Relaxed structures: LaPdGeN

In LaPdGeN, one N atom in 8 was replaced by C or O. All runs used one cell of 32 atoms, in which the atoms and the lattice relaxed.

LaPdGeN (P4/nmm), relaxed in r2SCAN+rVV10:
{"group": "P4/nmm", "origin": 2, "cell": {"a": 3.957, "c": 8.868}, "sites": [["Ge", "2c", 0.25, 0.25, 0.8328], ["La", "2c", 0.25, 0.25, 0.3527], ["N", "2c", 0.25, 0.25, 0.6201], ["Pd", "2a", 0.25, 0.75, 0]]}

C substituting for N in LaPdGeN (P4/nmm), 1 in 8, relaxed in r2SCAN:
{"group": "I4mm", "cell": {"a": 7.961, "c": 17.833}, "sites": [["C", "2a", 0, 0, 0.3103], ["Ge", "2a", 0, 0, 0.4168], ["Ge", "2a", 0, 0, 0.9166], ["Ge", "4b", 0, 0.5, 0.4165], ["Ge", "8c", 0.2493, 0.2493, 0.5834], ["La", "2a", 0, 0, 0.1745], ["La", "2a", 0, 0, 0.6772], ["La", "4b", 0, 0.5, 0.1773], ["La", "8c", 0.2488, 0.2488, 0.323], ["N", "2a", 0, 0, 0.8106], ["N", "4b", 0, 0.5, 0.3105], ["N", "8c", 0.2484, 0.2484, 0.6891], ["Pd", "8d", 0, 0.25, 0.0001], ["Pd", "8d", 0, 0.2507, 0.5007]]}

C substituting for N in LaPdGeN (P4/nmm), 1 in 8, relaxed in PBEsol:
{"group": "I4mm", "cell": {"a": 7.861, "c": 17.81}, "sites": [["C", "2a", 0, 0, 0.3095], ["Ge", "2a", 0, 0, 0.4159], ["Ge", "2a", 0, 0, 0.9158], ["Ge", "4b", 0, 0.5, 0.4159], ["Ge", "8c", 0.2493, 0.2493, 0.5841], ["La", "2a", 0, 0, 0.1747], ["La", "2a", 0, 0, 0.6776], ["La", "4b", 0, 0.5, 0.1778], ["La", "8c", 0.249, 0.249, 0.3226], ["N", "2a", 0, 0, 0.8099], ["N", "4b", 0, 0.5, 0.31], ["N", "8c", 0.2487, 0.2487, 0.6898], ["Pd", "8d", 0, 0.2499, 0.0001], ["Pd", "8d", 0, 0.2506, 0.5006]]}

C substituting for N in LaPdGeN (P4/nmm), 1 in 8, relaxed in r2SCAN+rVV10:
{"group": "I4mm", "cell": {"a": 7.92, "c": 17.814}, "sites": [["C", "2a", 0, 0, 0.3102], ["Ge", "2a", 0, 0, 0.4166], ["Ge", "2a", 0, 0, 0.9164], ["Ge", "4b", 0, 0.5, 0.4164], ["Ge", "8c", 0.2493, 0.2493, 0.5835], ["La", "2a", 0, 0, 0.1744], ["La", "2a", 0, 0, 0.677], ["La", "4b", 0, 0.5, 0.1772], ["La", "8c", 0.249, 0.249, 0.3232], ["N", "2a", 0, 0, 0.8105], ["N", "4b", 0, 0.5, 0.3104], ["N", "8c", 0.2484, 0.2484, 0.6892], ["Pd", "8d", 0, 0.25, 0.0001], ["Pd", "8d", 0, 0.2507, 0.5007]]}

O substituting for N in LaPdGeN (P4/nmm), 1 in 8, relaxed in r2SCAN:
{"group": "I4mm", "cell": {"a": 7.98, "c": 17.668}, "sites": [["Ge", "2a", 0, 0, 0.4198], ["Ge", "2a", 0, 0, 0.9176], ["Ge", "4b", 0, 0.5, 0.4167], ["Ge", "8c", 0.2493, 0.2493, 0.0833], ["La", "2a", 0, 0, 0.1725], ["La", "2a", 0, 0, 0.6752], ["La", "4b", 0, 0.5, 0.1759], ["La", "8c", 0.247, 0.247, 0.824], ["N", "2a", 0, 0, 0.8101], ["N", "4b", 0, 0.5, 0.3098], ["N", "8c", 0.2489, 0.2489, 0.1904], ["O", "2a", 0, 0, 0.3075], ["Pd", "8d", 0, 0.2505, 0.9998], ["Pd", "8d", 0, 0.2506, 0.5006]]}

O substituting for N in LaPdGeN (P4/nmm), 1 in 8, relaxed in PBEsol:
{"group": "I4mm", "cell": {"a": 7.877, "c": 17.664}, "sites": [["Ge", "2a", 0, 0, 0.419], ["Ge", "2a", 0, 0, 0.9169], ["Ge", "4b", 0, 0.5, 0.416], ["Ge", "8c", 0.2493, 0.2493, 0.084], ["La", "2a", 0, 0, 0.1734], ["La", "2a", 0, 0, 0.6757], ["La", "4b", 0, 0.5, 0.1764], ["La", "8c", 0.2469, 0.2469, 0.8235], ["N", "2a", 0, 0, 0.8096], ["N", "4b", 0, 0.5, 0.3093], ["N", "8c", 0.249, 0.249, 0.1909], ["O", "2a", 0, 0, 0.307], ["Pd", "8d", 0, 0.2505, 0.9998], ["Pd", "8d", 0, 0.2506, 0.5006]]}

O substituting for N in LaPdGeN (P4/nmm), 1 in 8, relaxed in r2SCAN+rVV10:
{"group": "I4mm", "cell": {"a": 7.935, "c": 17.657}, "sites": [["Ge", "2a", 0, 0, 0.4195], ["Ge", "2a", 0, 0, 0.9174], ["Ge", "4b", 0, 0.5, 0.4165], ["Ge", "8c", 0.2494, 0.2494, 0.0835], ["La", "2a", 0, 0, 0.1726], ["La", "2a", 0, 0, 0.6751], ["La", "4b", 0, 0.5, 0.1759], ["La", "8c", 0.2473, 0.2473, 0.8241], ["N", "2a", 0, 0, 0.8101], ["N", "4b", 0, 0.5, 0.3098], ["N", "8c", 0.2488, 0.2488, 0.1905], ["O", "2a", 0, 0, 0.3076], ["Pd", "8d", 0, 0.2505, 0.9998], ["Pd", "8d", 0, 0.2505, 0.5006]]}
